BaSr2Ca2O5 (C2/m)

This crystal was modelled from BaSr4O5 (C2/m) by replacing 50% of the Sr by Ca in an ordered pattern.

How was it computed?
Our DFT code relaxed the cell in r2SCAN, with our DFT code's soft PAW datasets, plane waves to 500 eV, Gaussian smearing of 0.02 eV. That geometry also served for the hybrid HSE06 (VASP). A copy was also relaxed with PBEsol (our DFT code).

Computing times, on virtual CPUs of a shared AMD EPYC server
Method | k-points | One run
r2SCAN (our DFT code) | 7×7×7 | 1.9 min on 1 CPU
PBEsol (our DFT code) | 7×7×7 | 69 s on 1 CPU
SCAN+rVV10 (VASP) | 7×7×7 | not given
r2SCAN+D3(BJ) (our DFT code) | 7×7×7 | 62 s on 1 CPU
r2SCAN0 (VASP) | 4×4×4 | not given
HSE06 (VASP) | 4×4×4 | not given
One run is the wall time to compute the 10-atom cell from scratch, at fixed geometry with those k-points, plus any analysis of its bands, orbitals and charges, which differs between methods.

A static permittivity above about 25 can be sensitive to the pseudopotential for Ba. Programs then differ by 10 to 40%, and two that agree can share an error.

What does the calculation predict?
Band gap (eV): r2SCAN gives 3.46, HSE06 gives 4.47, PBEsol gives 2.89
Formation energy (eV/atom): r2SCAN gives −2.971, PBEsol gives −2.808
Volume per atom (Å³): r2SCAN gives 16.60, PBEsol gives 16.25
Mean static permittivity: r2SCAN gives 25.5, PBEsol gives 30.9
Bulk modulus (GPa): PBEsol gives 94
Harmonic-mean electron mass (m_e): r2SCAN gives 0.547, PBEsol gives 0.529

In r2SCAN the gap is indirect; the valence edge is mainly O p; the conduction edge is mainly Ba d, Sr d and Ca d.

What is known of its stability?
At 0 K, r2SCAN finds no imaginary vibration at the zone centre. Its r2SCAN energy of mixing from BaSr4O5 and BaCa4O5 in the C2/m structure is +15 meV/atom.

Where are the atoms?
Monoclinic, C2/m (No. 12), with a = 12.064 Å, b = 3.574 Å, c = 8.841 Å, β = 119.4°
O 2c (0, 0, 1/2), 4i (0.2091, 0, 0.302), 4i (0.3847, 0, 0.105)
Ca 4i (0.8001, 0, 0.197)
Sr 4i (0.4000, 0, 0.594)
Ba 2a (0, 0, 0)